Ba2FeCoO6 (Fm-3m)

Ba2FeCoO6 was built from Sr2FeCoO6 (R-3m) by replacing Sr by Ba.

Method
Structure relaxed by LDA in the program GPAW. Also run on that structure: r2SCAN (VASP). Relaxed separately: the machine-learned potential PET-OMat-S and PBEsol (VASP).

Computing times, on virtual CPUs of a shared server
Method | k-points | One run
LDA (GPAW) | 8×8×8 | 91 s on 8 CPUs
PBEsol (VASP) | 8×8×8 | not given
r2SCAN (VASP) | 8×8×8 | not given
PET-OMat-S | n/a | under 1 s on 1 CPU
One run is the wall time to compute the 10-atom cell from scratch, at fixed geometry with those k-points, plus any analysis of its bands, orbitals and charges, which differs between methods.

A machine-learned potential finds that this structure, once disturbed, distorts and gains at least 25 meV per atom. The density of states is a broadened average over interpolated bands, and can be 20% or more from the value at the Fermi level itself. LDA often misses the gap of magnetic compounds like this one. The spins were started parallel, and another order may lie lower.

Structure
The crystal is cubic (Fm-3m). Its primitive cell in POSCAR format:
Ba2FeCoO6
1.0
-2.7225 1.5719 4.4459
0 -3.1437 4.4459
2.7225 1.5719 4.4459
O Fe Co Ba
6 1 1 2
Direct
0.752 0.752 0.248
0.248 0.752 0.248
0.752 0.248 0.248
0.248 0.248 0.752
0.752 0.248 0.752
0.248 0.752 0.752
0 0 0
0.5 0.5 0.5
0.75 0.75 0.75
0.25 0.25 0.25

Properties
Property | LDA | PET-OMat-S | r2SCAN | PBEsol
Formation energy (eV/atom) | −2.107 | n/a | n/a | −1.864
Spin moment per atom (μB) | 0.60 | n/a | 0.69 | 0.62
Volume per atom (Å³) | 11.42 | 12.82 | n/a | 11.84
Density of states at E_F (states/eV per atom) | 0.48 | n/a | 0.40 | 0.49

It has no band gap in LDA, and the states at the Fermi level are mainly Co d and O p.

Stability
At 0 K, PET-OMat-S finds it unstable, with imaginary vibration at the zone centre (down to 296i cm⁻¹).